TiMoS4 (Pm)

TiMoS4 was modelled from WMoS4 (Pm; itself made from MoS2 by substitution) by replacing W by Ti.

Method
Structure relaxed by PBE+D3(BJ) in the program GPAW.

Computing times, on virtual CPUs of a shared server
Method | k-points | One run
PBE+D3(BJ) (GPAW) | 7×11×6 | 4.3 min on 2 CPUs
r2SCAN+rVV10 (VASP) | 7×11×6 | not given
HSE03 (VASP) | 4×6×3 | not given
One run is the wall time to compute the 6-atom cell from scratch, at fixed geometry with those k-points, plus any analysis of its bands, orbitals and charges, which differs between methods.

The density of states is a broadened average over interpolated bands, and can be 20% or more from the value at the Fermi level itself. The formation energy's elemental references include the S8 molecule.

Structure
The crystal is monoclinic (Pm). Its primitive cell in fractional coordinates:
a, b, c = 5.633, 3.2, 6.056 Å; α, β, γ = 90°, 107.78°, 90°
S 0.5799 0 0.7342
S 0.7557 0 0.2668
S 0.0769 0.5 0.7359
S 0.2508 0.5 0.2648
Mo 0.9992 0 0.0007
Ti 0.5055 0.5 0.0016

Properties
Method | Formation energy (eV/atom) | Volume per atom (Å³) | Density of states at E_F (states/eV per atom)
PBE+D3(BJ) | −1.086 | 17.33 | 0.57

It has no band gap in PBE+D3(BJ), and the states at the Fermi level are mainly Mo d, S p and Ti d. Local-orbital optB88-vdW in the program CP2K disagrees on the volume per atom, giving 18.68 Å³.